Relaxed structures: InCu7O4

Hydrostatic pressure was applied to InCu7O4. The atoms and the lattice relaxed at each pressure.

InCu7O4 (R-3m), at 2 GPa, relaxed in PBE (VASP):
{"group": "R-3m", "cell": {"a": 6.241, "c": 15.082}, "sites": [["Cu", "3b", 0, 0, 0.5], ["Cu", "9d", 0, 0.5, 0.5], ["Cu", "9e", 0, 0.5, 0], ["In", "3a", 0, 0, 0], ["O", "6c", 0, 0, 0.1638], ["O", "6c", 0, 0, 0.3754]]}

InCu7O4 (R-3m), at 4 GPa, relaxed in PBE (VASP):
{"group": "R-3m", "cell": {"a": 6.209, "c": 14.82}, "sites": [["Cu", "3b", 0, 0, 0.5], ["Cu", "9d", 0, 0.5, 0.5], ["Cu", "9e", 0, 0.5, 0], ["In", "3a", 0, 0, 0], ["O", "6c", 0, 0, 0.1745], ["O", "6c", 0, 0, 0.375]]}

InCu7O4 (R-3m), at 8 GPa, relaxed in PBE (VASP):
{"group": "R-3m", "cell": {"a": 5.65, "c": 16.586}, "sites": [["Cu", "3b", 0, 0, 0.5], ["Cu", "9d", 0, 0.5, 0.5], ["Cu", "9e", 0, 0.5, 0], ["In", "3a", 0, 0, 0], ["O", "6c", 0, 0, 0.2177], ["O", "6c", 0, 0, 0.389]]}
